Computed properties of TiWNi2 (P4/mmm)

This crystal was derived from TiWRu2 (Pmmm; itself made from TaRu by substitution) by replacing Ru by Ni.

PBEsol: plane-wave DFT (VASP), gave the structure
MACE-MPA-0: machine-learned potential, relaxed for itself

Computing times, on virtual CPUs of a shared server
Method | k-points | One run
PBEsol (VASP) | 13×13×6 | 3.2 min on 1 CPU
MACE-MPA-0 | n/a | under 1 s on 1 CPU
One run is the wall time to compute the 4-atom cell from scratch, at fixed geometry with those k-points, plus any analysis of its bands, orbitals and charges, which differs between methods.

The cell's proportions changed by 26% as it relaxed. The density of states is a broadened average over interpolated bands, and can be 20% or more from the value at the Fermi level itself. The Fermi velocity is from interpolated bands, which at times puts it 10 to 20% too low. The spins were started parallel, and another order may lie lower.

The crystal is tetragonal (P4/mmm). Its primitive cell in extended XYZ format, in Å:
4
Lattice="2.6361 0 0 0 2.6361 0 0 0 7.4117" pbc="T T T"
Ti 1.318 1.318 3.706
Ni 0 0 5.555
Ni 0 0 1.856
W 1.318 1.318 0

Property | PBEsol | MACE-MPA-0
Formation energy (eV/atom) | −0.155 | −0.092
Spin moment per atom (μB) | 0.05 | n/a
Volume per atom (Å³) | 12.88 | 13.30
Bulk modulus (GPa) | n/a | 197
Density of states at E_F (states/eV per atom) | 0.95 | n/a
Mean Fermi velocity (10⁵ m/s) | 2.9 | n/a

It has no band gap in PBEsol, and the states at the Fermi level are mainly Ni d and Ti d.

At 0 K, MACE-MPA-0 finds no imaginary vibration in a supercell of 64 atoms.